Relaxed structures: Zr3NiCu2Al3

In Zr3NiCu2Al3, every Ni atom was replaced by Rh, Pd or Pt. Each began in the structure of Zr3NiCu2Al3, and the atoms and the lattice relaxed within its symmetry.

Zr3NiCu2Al3 (P-62m), relaxed in LDA (Quantum ESPRESSO):
{"group": "P-62m", "cell": {"a": 6.436, "c": 3.892}, "sites": [["Al", "3g", 0, 0.2444, 0.5], ["Cu", "2d", "1/3", "2/3", 0.5], ["Ni", "1a", 0, 0, 0], ["Zr", "3f", 0, 0.5912, 0]]}

Zr3NiCu2Al3 (P-62m), relaxed in rMS-RPBEl (VASP):
{"group": "P-62m", "cell": {"a": 6.551, "c": 3.968}, "sites": [["Al", "3g", 0, 0.2443, 0.5], ["Cu", "2d", "1/3", "2/3", 0.5], ["Ni", "1a", 0, 0, 0], ["Zr", "3f", 0, 0.5919, 0]]}

Zr3NiCu2Al3 (P-62m), relaxed in MS2 (GPAW):
{"group": "P-62m", "cell": {"a": 6.519, "c": 3.942}, "sites": [["Al", "3g", 0, 0.2442, 0.5], ["Cu", "2d", "1/3", "2/3", 0.5], ["Ni", "1a", 0, 0, 0], ["Zr", "3f", 0, 0.5916, 0]]}

Zr3NiCu2Al3 (P-62m), relaxed in HSE06 (our DFT code):
{"group": "P-62m", "cell": {"a": 6.495, "c": 4.02}, "sites": [["Al", "3g", 0, 0.2429, 0.5], ["Cu", "2d", "1/3", "2/3", 0.5], ["Ni", "1a", 0, 0, 0], ["Zr", "3f", 0, 0.5948, 0]]}

Zr3NiCu2Al3 (P-62m), relaxed in HSE12s+SOC (our DFT code):
{"group": "P-62m", "cell": {"a": 6.492, "c": 4.027}, "sites": [["Al", "3g", 0, 0.2422, 0.5], ["Cu", "2d", "1/3", "2/3", 0.5], ["Ni", "1a", 0, 0, 0], ["Zr", "3f", 0, 0.5956, 0]]}

Zr3RhCu2Al3 (P-62m), relaxed in LDA (Quantum ESPRESSO):
{"group": "P-62m", "cell": {"a": 6.472, "c": 3.975}, "sites": [["Al", "3g", 0, 0.2476, 0.5], ["Cu", "2d", "1/3", "2/3", 0.5], ["Rh", "1a", 0, 0, 0], ["Zr", "3f", 0, 0.5805, 0]]}

Zr3RhCu2Al3 (P-62m), relaxed in rMS-RPBEl (VASP):
{"group": "P-62m", "cell": {"a": 6.595, "c": 4.038}, "sites": [["Al", "3g", 0, 0.2469, 0.5], ["Cu", "2d", "1/3", "2/3", 0.5], ["Rh", "1a", 0, 0, 0], ["Zr", "3f", 0, 0.5825, 0]]}

Zr3RhCu2Al3 (P-62m), relaxed in MS2 (GPAW):
{"group": "P-62m", "cell": {"a": 6.55, "c": 4.036}, "sites": [["Al", "3g", 0, 0.2474, 0.5], ["Cu", "2d", "1/3", "2/3", 0.5], ["Rh", "1a", 0, 0, 0], ["Zr", "3f", 0, 0.5814, 0]]}

Zr3RhCu2Al3 (P-62m), relaxed in HSE12s+SOC (our DFT code):
{"group": "P-62m", "cell": {"a": 6.507, "c": 4.135}, "sites": [["Al", "3g", 0, 0.2435, 0.5], ["Cu", "2d", "1/3", "2/3", 0.5], ["Rh", "1a", 0, 0, 0], ["Zr", "3f", 0, 0.5857, 0]]}

Zr3PdCu2Al3 (P-62m), relaxed in LDA (Quantum ESPRESSO):
{"group": "P-62m", "cell": {"a": 6.492, "c": 3.976}, "sites": [["Al", "3g", 0, 0.2511, 0.5], ["Cu", "2d", "1/3", "2/3", 0.5], ["Pd", "1a", 0, 0, 0], ["Zr", "3f", 0, 0.5775, 0]]}

Zr3PdCu2Al3 (P-62m), relaxed in rMS-RPBEl (VASP):
{"group": "P-62m", "cell": {"a": 6.615, "c": 4.038}, "sites": [["Al", "3g", 0, 0.2502, 0.5], ["Cu", "2d", "1/3", "2/3", 0.5], ["Pd", "1a", 0, 0, 0], ["Zr", "3f", 0, 0.5787, 0]]}

Zr3PdCu2Al3 (P-62m), relaxed in MS2 (GPAW):
{"group": "P-62m", "cell": {"a": 6.576, "c": 4.028}, "sites": [["Al", "3g", 0, 0.2506, 0.5], ["Cu", "2d", "1/3", "2/3", 0.5], ["Pd", "1a", 0, 0, 0], ["Zr", "3f", 0, 0.5781, 0]]}

Zr3PdCu2Al3 (P-62m), relaxed in HSE12s+SOC (our DFT code):
{"group": "P-62m", "cell": {"a": 6.578, "c": 4.074}, "sites": [["Al", "3g", 0, 0.2485, 0.5], ["Cu", "2d", "1/3", "2/3", 0.5], ["Pd", "1a", 0, 0, 0], ["Zr", "3f", 0, 0.579, 0]]}

Zr3PtCu2Al3 (P-62m), relaxed in LDA (Quantum ESPRESSO):
{"group": "P-62m", "cell": {"a": 6.503, "c": 3.977}, "sites": [["Al", "3g", 0, 0.2516, 0.5], ["Cu", "2d", "1/3", "2/3", 0.5], ["Pt", "1a", 0, 0, 0], ["Zr", "3f", 0, 0.5782, 0]]}

Zr3PtCu2Al3 (P-62m), relaxed in rMS-RPBEl (VASP):
{"group": "P-62m", "cell": {"a": 6.621, "c": 4.036}, "sites": [["Al", "3g", 0, 0.2502, 0.5], ["Cu", "2d", "1/3", "2/3", 0.5], ["Pt", "1a", 0, 0, 0], ["Zr", "3f", 0, 0.5803, 0]]}

Zr3PtCu2Al3 (P-62m), relaxed in MS2 (GPAW):
{"group": "P-62m", "cell": {"a": 6.581, "c": 4.027}, "sites": [["Al", "3g", 0, 0.2507, 0.5], ["Cu", "2d", "1/3", "2/3", 0.5], ["Pt", "1a", 0, 0, 0], ["Zr", "3f", 0, 0.5793, 0]]}

Zr3PtCu2Al3 (P-62m), relaxed in HSE06 (our DFT code):
{"group": "P-62m", "cell": {"a": 6.589, "c": 4.059}, "sites": [["Al", "3g", 0, 0.2491, 0.5], ["Cu", "2d", "1/3", "2/3", 0.5], ["Pt", "1a", 0, 0, 0], ["Zr", "3f", 0, 0.5791, 0]]}

Zr3PtCu2Al3 (P-62m), relaxed in HSE12s+SOC (our DFT code):
{"group": "P-62m", "cell": {"a": 6.585, "c": 4.064}, "sites": [["Al", "3g", 0, 0.2479, 0.5], ["Cu", "2d", "1/3", "2/3", 0.5], ["Pt", "1a", 0, 0, 0], ["Zr", "3f", 0, 0.5795, 0]]}
